Relaxed structures: FeCo2NiB4

A uniaxial stress strained FeCo2NiB4 along [010]. Positive strain is tensile. Indices refer to the conventional cell of the ordered crystal (Pm). The atoms and the rest of the lattice relaxed, so that the only stress is the imposed one.

FeCo2NiB4 (Pm), -1% uniaxial strain along [010], relaxed in PBEsol (Quantum ESPRESSO):
{"group": "Pm", "cell": {"a": 3.909, "b": 3.017, "c": 5.131, "beta": 91.0}, "sites": [["B", "1a", 0.1251, 0, 0.0298], ["B", "1a", 0.373, 0, 0.5364], ["B", "1b", 0.6247, 0.5, 0.4749], ["B", "1b", 0.8819, 0.5, 0.9595], ["Co", "1b", 0.1256, 0.5, 0.3247], ["Co", "1b", 0.3743, 0.5, 0.8209], ["Fe", "1a", 0.8706, 0, 0.6777], ["Ni", "1a", 0.6247, 0, 0.176]]}

FeCo2NiB4 (Pm), +1% uniaxial strain along [010], relaxed in PBEsol (Quantum ESPRESSO):
{"group": "Pm", "cell": {"a": 3.893, "b": 3.078, "c": 5.082, "beta": 91.01}, "sites": [["B", "1a", 0.1255, 0, 0.0299], ["B", "1a", 0.3724, 0, 0.5364], ["B", "1b", 0.6259, 0.5, 0.4752], ["B", "1b", 0.8817, 0.5, 0.9592], ["Co", "1b", 0.1262, 0.5, 0.3252], ["Co", "1b", 0.3732, 0.5, 0.8208], ["Fe", "1a", 0.8696, 0, 0.6778], ["Ni", "1a", 0.6255, 0, 0.1755]]}

FeCo2NiB4 (Pm), +2% uniaxial strain along [010], relaxed in PBEsol (Quantum ESPRESSO):
{"group": "Pm", "cell": {"a": 3.884, "b": 3.109, "c": 5.06, "beta": 91.0}, "sites": [["B", "1a", 0.1258, 0, 0.03], ["B", "1a", 0.3719, 0, 0.5363], ["B", "1b", 0.6265, 0.5, 0.4752], ["B", "1b", 0.8814, 0.5, 0.9591], ["Co", "1b", 0.1265, 0.5, 0.3254], ["Co", "1b", 0.3728, 0.5, 0.8207], ["Fe", "1a", 0.8693, 0, 0.6778], ["Ni", "1a", 0.6258, 0, 0.1754]]}

FeCo2NiB4 (Pm), +2% uniaxial strain along [010], other dimensions held, relaxed in PBEsol (Quantum ESPRESSO):
{"group": "Pm", "cell": {"a": 3.901, "b": 3.109, "c": 5.105, "beta": 91.01}, "sites": [["B", "1a", 0.1252, 0, 0.0296], ["B", "1a", 0.3726, 0, 0.5363], ["B", "1b", 0.6258, 0.5, 0.4756], ["B", "1b", 0.8822, 0.5, 0.9592], ["Co", "1b", 0.1261, 0.5, 0.3252], ["Co", "1b", 0.3733, 0.5, 0.8204], ["Fe", "1a", 0.8696, 0, 0.6781], ["Ni", "1a", 0.6252, 0, 0.1757]]}
